Crystal record: Cd6Ni (R-3)

Cd6Ni was built from Ag6Cu (R-3) by replacing Ag by Cd, then replacing Cu by Ni.

Method
Our DFT code relaxed the cell in PBEsol, with our DFT code's soft PAW datasets, plane waves to 420 eV, Gaussian smearing of 0.1 eV. A copy was also relaxed with the hybrid HSE06 (our DFT code), the machine-learned potential SevenNet-l3i5 and r2SCAN (our DFT code).

Computing times, on virtual CPUs of a shared AMD EPYC server
Method | k-points | One run
PBEsol (our DFT code) | 7×7×7 | 38 s on 1 CPU
r2SCAN-L (VASP) | 7×7×7 | not given
r2SCAN (our DFT code) | 7×7×7 | 34 s on 1 CPU
HSE06 (our DFT code) | 6×6×6 | 2 min on 6 CPUs
HSE12s (our DFT code) | 6×6×6 | 60 s on 6 CPUs
SevenNet-l3i5 | n/a | under 1 s on 1 CPU
PBEsol+DMFT (w2dynamics) | 8×8×8 | not given
One run is the wall time to compute the 7-atom cell from scratch, at fixed geometry with those k-points, plus any analysis of its bands, orbitals and charges, which differs between methods. DMFT's k-points and times are for primitive cells, which can have fewer atoms, and one run covers its bands and all the iterations of its loop.

The properties listed below are for a state with no moment on Ni. HSE06 tends to make a metal's bands too wide and its moments too large, so a GGA is often nearer to measurement. The density of states is a broadened average over interpolated bands, and can be 20% or more from the value at the Fermi level itself.

Structure
{"space_group": "R-3 (No. 148, hexagonal axes)", "abc_angstrom": [7.835, 7.835, 7.3], "angles": [90, 90, 120], "sites": [["Ni", "3a", 0, 0, 0], ["Cd", "18f", 0.4271, 0.1471, 0.0102]]}

Properties
Formation energy (eV/atom): PBEsol gives 0.066, HSE06 gives 0.046, SevenNet-l3i5 gives 0.033, r2SCAN gives 0.088
Volume per atom (Å³): PBEsol gives 18.48, HSE06 gives 19.39, SevenNet-l3i5 gives 20.20, r2SCAN gives 19.06
Bulk modulus (GPa): PBEsol gives 80, HSE06 gives 67, SevenNet-l3i5 gives 57, r2SCAN gives 73
Density of states at E_F (states/eV per atom): PBEsol gives 0.33, HSE06 gives 0.23, r2SCAN gives 0.32
Shear modulus (GPa): PBEsol gives 10, HSE06 gives 10, SevenNet-l3i5 gives 5, r2SCAN gives 7
Debye temperature from elasticity (K): PBEsol gives 133, HSE06 gives 133, SevenNet-l3i5 gives 96, r2SCAN gives 109
Highest phonon at Γ (cm⁻¹): PBEsol gives 153, HSE06 gives 147, SevenNet-l3i5 gives 141, r2SCAN gives 148

It has no band gap in PBEsol, and the states at the Fermi level are mainly Cd p, Cd s and Ni d. It has none in HSE06 or HSE12s either. Dynamical mean-field theory (PBEsol+DMFT in w2dynamics; U = 8.5 eV and J = 0.93 eV on Ni d) describes the paramagnet at 600 K. Such results depend on U and J. The paramagnet is a Fermi liquid. It has a mass enhancement of 1.1 and no large unscreened d moment.

Stability
At 0 K, PBEsol finds no imaginary vibration at the zone centre. In PBEsol it is unstable against its elements.